Relaxed structures: VNi3

Superlattices of VNi3 and VPd3 were built with (100) interfaces. Each has n planes of Ni and then n of Pd, and n was varied. Each stands free: its atoms and lattice relaxed, so the two kinds of layer share one in-plane lattice. The two pure crystals are given unstrained, in the same structure.

V2Ni3Pd3 (Pmmm), 1 + 1 superlattice, spin-polarized, relaxed in PBEsol (VASP):
{"group": "Pmmm", "cell": {"a": 3.607, "b": 3.687, "c": 7.487}, "sites": [["Ni", "1f", 0.5, 0.5, 0], ["Ni", "2s", 0.5, 0, 0.2387], ["Pd", "1c", 0, 0, 0.5], ["Pd", "2r", 0, 0.5, 0.2417], ["V", "1a", 0, 0, 0], ["V", "1h", 0.5, 0.5, 0.5]]}

V2Ni3Pd3 (Pmmn), 2 + 2 superlattice, relaxed in PBEsol (VASP):
{"group": "Pmmn", "origin": 2, "cell": {"a": 3.682, "b": 7.494, "c": 7.212}, "sites": [["Ni", "2b", 0.25, 0.75, 0.8925], ["Ni", "4e", 0.25, 0.0088, 0.1119], ["Pd", "2b", 0.25, 0.75, 0.3596], ["Pd", "4e", 0.25, 0.5082, 0.6386], ["V", "2a", 0.25, 0.25, 0.3562], ["V", "2a", 0.25, 0.25, 0.8906]]}
